Relaxed structures: Ca2CuO3

In Ca2CuO3, one Ca atom in 10 was replaced by Mg, Zr or Hf. All runs used one cell of 30 atoms, in which the atoms and the lattice relaxed.

Mg substituting for Ca in Ca2CuO3 (Immm), 1 in 10, relaxed in r2SCAN:
30
Lattice="-6.4394 3.7789 0 -4.8246 -1.881 -6.0077 -4.8246 -1.881 6.0077" pbc="T T T"
Ca -9.652 0 -4.206
Ca -6.435 0.007 -4.223
O -4.82 -1.856 -4.084
O -12.838 -0.01 -1.923
O -9.723 -0.034 -1.931
O -6.435 0.007 -1.912
O -3.148 0.048 -1.931
Ca -8.083 -1.871 -1.792
Ca -4.84 -1.884 -1.79
Ca -8.031 1.898 -1.79
O -12.762 -1.87 -0.072
O -9.759 -1.878 -0.072
O -6.463 -1.881 0.017
Cu -12.847 0.006 -0.005
Cu -9.698 0.003 -0.016
Cu -6.435 0.007 0.04
Cu -3.173 0.011 -0.016
Cu -0.024 0.008 -0.005
O -9.655 1.896 -0.014
O -6.408 1.895 0.017
Ca -8.044 -1.867 1.802
Ca -4.836 -1.859 1.807
Ca -8.035 1.873 1.807
O -12.876 -0.012 1.923
O -9.655 0 1.915
O -3.216 0.013 1.915
O -6.435 0.007 2.049
O -4.857 -1.858 4.084
Ca -9.613 0.004 4.216
Mg -6.435 0.007 4.19

Mg substituting for Ca in Ca2CuO3 (Immm), 1 in 10, relaxed in PBEsol:
30
Lattice="-6.4114 3.7708 0 -4.8044 -1.8784 -5.965 -4.8044 -1.8784 5.965" pbc="T T T"
Ca -9.61 -0.001 -4.179
Ca -6.408 0.006 -4.193
O -4.8 -1.856 -4.051
O -12.783 -0.013 -1.913
O -9.677 -0.034 -1.921
O -6.408 0.006 -1.9
O -3.139 0.045 -1.921
Ca -8.05 -1.869 -1.778
Ca -4.82 -1.883 -1.776
Ca -7.996 1.894 -1.776
O -12.712 -1.87 -0.069
O -9.713 -1.876 -0.069
O -6.436 -1.878 0.014
Cu -12.793 0.005 -0.004
Cu -9.654 0.002 -0.013
Cu -6.408 0.006 0.038
Cu -3.162 0.009 -0.013
Cu -0.023 0.007 -0.004
O -9.614 1.891 -0.014
O -6.38 1.89 0.014
Ca -8.011 -1.866 1.786
Ca -4.815 -1.856 1.793
Ca -8.001 1.868 1.793
O -12.821 -0.011 1.914
O -9.614 0 1.907
O -3.202 0.012 1.907
O -6.408 0.006 2.023
O -4.837 -1.854 4.052
Ca -9.571 0.002 4.187
Mg -6.408 0.006 4.166

Mg substituting for Ca in Ca2CuO3 (Immm), 1 in 10, relaxed in HSE06:
30
Lattice="-6.4576 3.7948 0 -4.8363 -1.8856 -6.0079 -4.8363 -1.8856 6.0079" pbc="T T T"
Ca -9.681 0.001 -4.198
Ca -6.452 0.009 -4.225
O -4.832 -1.854 -4.09
O -12.879 0.003 -1.92
O -9.748 -0.027 -1.928
O -6.452 0.009 -1.916
O -3.156 0.045 -1.928
Ca -8.104 -1.87 -1.797
Ca -4.856 -1.887 -1.792
Ca -8.048 1.906 -1.792
O -12.791 -1.868 -0.08
O -9.785 -1.885 -0.08
O -6.482 -1.891 0.021
Cu -12.881 0.01 -0.007
Cu -9.724 0.005 -0.018
Cu -6.452 0.009 0.044
Cu -3.18 0.013 -0.018
Cu -0.023 0.009 -0.007
O -9.681 1.907 -0.012
O -6.422 1.91 0.021
Ca -8.059 -1.868 1.81
Ca -4.848 -1.86 1.812
Ca -8.056 1.878 1.812
O -12.909 -0.013 1.917
O -9.676 0 1.909
O -3.228 0.019 1.909
O -6.452 0.009 2.065
O -4.861 -1.869 4.088
Ca -9.636 0.003 4.211
Mg -6.452 0.009 4.191

Zr substituting for Ca in Ca2CuO3 (Immm), 1 in 10, relaxed in r2SCAN:
30
Lattice="-6.3979 3.7055 0 -4.8116 -1.8754 -6.2273 -4.8116 -1.8754 6.2273" pbc="T T T"
Cu -11.223 1.814 -6.18
Ca -9.612 -0.033 -4.363
Ca -6.408 -0.018 -4.379
O -4.775 -1.861 -4.156
O -6.408 -0.018 -2.152
O -12.703 -0.175 -2.039
O -9.758 -0.2 -2.016
O -3.059 0.164 -2.016
Ca -7.992 -1.876 -1.884
Ca -4.839 -1.885 -1.867
Ca -7.978 1.849 -1.867
O -12.67 -1.883 -0.08
O -9.77 -1.903 -0.08
Cu -6.408 -0.018 -0.093
O -9.607 1.835 -0.092
O -6.481 -1.849 0.012
Cu -12.803 -0.02 0.048
Cu -9.653 -0.028 0.001
Cu -3.163 -0.008 0.001
O -6.336 1.813 0.012
Ca -4.827 -1.844 1.836
Ca -7.99 1.808 1.836
Ca -8.017 -1.879 1.864
O -9.606 -0.004 2.007
O -3.211 -0.033 2.007
O -12.853 -0.051 2.071
O -6.408 -0.018 2.398
O -4.925 -1.736 4.188
Ca -9.636 -0.036 4.343
Zr -6.408 -0.018 4.412

Zr substituting for Ca in Ca2CuO3 (Immm), 1 in 10, relaxed in PBEsol:
30
Lattice="-6.3678 3.7026 0 -4.7899 -1.8756 -6.1605 -4.7899 -1.8756 6.1605" pbc="T T T"
Cu -11.18 1.81 -6.116
Ca -9.568 -0.034 -4.32
Ca -6.379 -0.019 -4.331
O -4.753 -1.86 -4.112
O -6.379 -0.019 -2.12
O -12.644 -0.18 -2.016
O -9.715 -0.205 -2.001
O -3.043 0.166 -2.001
Ca -7.962 -1.872 -1.858
Ca -11.188 1.812 -1.843
Ca -7.938 1.852 -1.843
O -12.614 -1.886 -0.081
O -9.724 -1.904 -0.081
Cu -6.379 -0.019 -0.082
O -9.563 1.832 -0.094
O -6.447 -1.85 0.011
Cu -12.736 -0.022 0.044
Cu -9.616 -0.029 0.001
Cu -3.142 -0.01 0.001
O -6.311 1.811 0.011
Ca -7.981 -1.881 1.84
Ca -4.803 -1.84 1.815
Ca -7.956 1.801 1.815
O -12.795 -0.054 2.048
O -9.563 -0.006 1.992
O -3.195 -0.033 1.992
O -6.379 -0.019 2.353
O -4.904 -1.734 4.145
Ca -9.586 -0.042 4.302
Zr -6.379 -0.019 4.371

Zr substituting for Ca in Ca2CuO3 (Immm), 1 in 10, relaxed in HSE06:
30
Lattice="-6.4098 3.6888 0 -4.82 -1.866 -6.2972 -4.82 -1.866 6.2972" pbc="T T T"
Cu -11.234 1.809 -6.251
Ca -9.638 -0.017 -4.396
Ca -6.42 -0.017 -4.437
O -11.185 1.839 -4.176
O -6.42 -0.017 -2.236
O -12.727 -0.192 -2.08
O -9.776 -0.195 -1.997
O -3.064 0.161 -1.997
Ca -7.998 -1.862 -1.92
Ca -4.864 -1.862 -1.894
Ca -7.976 1.827 -1.894
O -12.678 -1.873 -0.082
O -9.802 -1.894 -0.082
Cu -6.42 -0.017 -0.094
O -9.625 1.827 -0.098
O -6.528 -1.84 0.02
Cu -12.836 -0.02 0.047
Cu -9.669 -0.029 -0.005
Cu -3.171 -0.006 -0.005
O -6.312 1.805 0.02
Ca -8.022 -1.883 1.901
Ca -4.853 -1.823 1.86
Ca -7.987 1.788 1.86
O -9.615 0.002 1.986
O -3.225 -0.037 1.986
O -12.885 -0.051 2.121
O -6.42 -0.017 2.487
O -4.933 -1.709 4.217
Ca -9.662 -0.039 4.377
Zr -6.42 -0.017 4.466

Hf substituting for Ca in Ca2CuO3 (Immm), 1 in 10, relaxed in r2SCAN:
30
Lattice="-6.3911 3.6977 0 -4.809 -1.8758 -6.2297 -4.809 -1.8758 6.2297" pbc="T T T"
Cu -11.215 1.809 -6.178
Ca -9.606 -0.043 -4.364
Ca -6.404 -0.022 -4.378
O -11.162 1.836 -4.153
O -6.404 -0.022 -2.149
O -12.68 -0.203 -2.04
O -9.767 -0.226 -2.019
O -3.04 0.183 -2.019
Ca -7.994 -1.876 -1.884
Ca -11.232 1.802 -1.868
Ca -7.966 1.853 -1.868
O -12.645 -1.889 -0.08
O -9.78 -1.906 -0.08
Cu -6.404 -0.022 -0.095
O -9.599 1.827 -0.104
O -6.483 -1.854 0.007
Cu -9.652 -0.034 0.001
Cu -3.155 -0.009 0.001
O -6.324 1.811 0.007
Cu -12.792 -0.03 0.052
Ca -4.827 -1.837 1.836
Ca -7.981 1.794 1.836
Ca -8.01 -1.876 1.866
O -9.602 -0.004 2.011
O -3.206 -0.039 2.011
O -12.845 -0.057 2.077
O -6.404 -0.022 2.395
O -4.936 -1.716 4.19
Ca -9.622 -0.043 4.346
Hf -6.404 -0.022 4.409

Hf substituting for Ca in Ca2CuO3 (Immm), 1 in 10, relaxed in PBEsol:
30
Lattice="-6.3632 3.6967 0 -4.7886 -1.8762 -6.1625 -4.7886 -1.8762 6.1625" pbc="T T T"
Cu -11.174 1.806 -6.114
Ca -9.564 -0.042 -4.322
Ca -6.376 -0.022 -4.33
O -11.114 1.834 -4.109
O -6.376 -0.022 -2.117
O -12.626 -0.205 -2.016
O -9.725 -0.228 -2.004
O -3.027 0.184 -2.004
Ca -7.965 -1.872 -1.858
Ca -11.186 1.795 -1.844
Ca -7.929 1.857 -1.844
O -12.596 -1.892 -0.079
O -9.733 -1.905 -0.079
Cu -6.376 -0.022 -0.084
O -9.558 1.826 -0.106
O -6.45 -1.854 0.006
Cu -12.73 -0.03 0.049
Cu -9.617 -0.033 0.002
Cu -3.136 -0.011 0.002
O -6.302 1.81 0.006
Ca -7.977 -1.879 1.84
Ca -4.803 -1.835 1.815
Ca -7.949 1.79 1.815
O -9.562 -0.005 1.996
O -3.19 -0.039 1.996
O -12.791 -0.058 2.053
O -6.376 -0.022 2.348
O -4.915 -1.716 4.146
Ca -9.576 -0.048 4.305
Hf -6.376 -0.022 4.368

Hf substituting for Ca in Ca2CuO3 (Immm), 1 in 10, relaxed in HSE06:
30
Lattice="-6.406 3.6832 0 -4.8184 -1.8651 -6.3026 -4.8184 -1.8651 6.3026" pbc="T T T"
Cu -11.228 1.806 -6.251
Ca -9.635 -0.024 -4.399
Ca -6.417 -0.019 -4.438
O -11.178 1.833 -4.175
O -6.417 -0.019 -2.236
O -12.711 -0.212 -2.082
O -9.783 -0.213 -1.999
O -3.052 0.175 -1.999
Ca -7.999 -1.86 -1.922
Ca -4.866 -1.868 -1.895
Ca -7.968 1.831 -1.895
O -12.661 -1.874 -0.079
O -9.81 -1.894 -0.079
Cu -6.417 -0.019 -0.095
O -9.62 1.823 -0.108
O -6.532 -1.842 0.014
Cu -9.67 -0.032 -0.004
Cu -3.164 -0.006 -0.004
O -6.302 1.804 0.014
Cu -12.83 -0.025 0.052
Ca -8.017 -1.878 1.903
Ca -4.854 -1.815 1.862
Ca -7.98 1.778 1.862
O -9.613 0.004 1.99
O -3.221 -0.041 1.99
O -12.88 -0.052 2.127
O -6.417 -0.019 2.478
O -4.942 -1.691 4.22
Ca -9.654 -0.042 4.381
Hf -6.417 -0.019 4.468
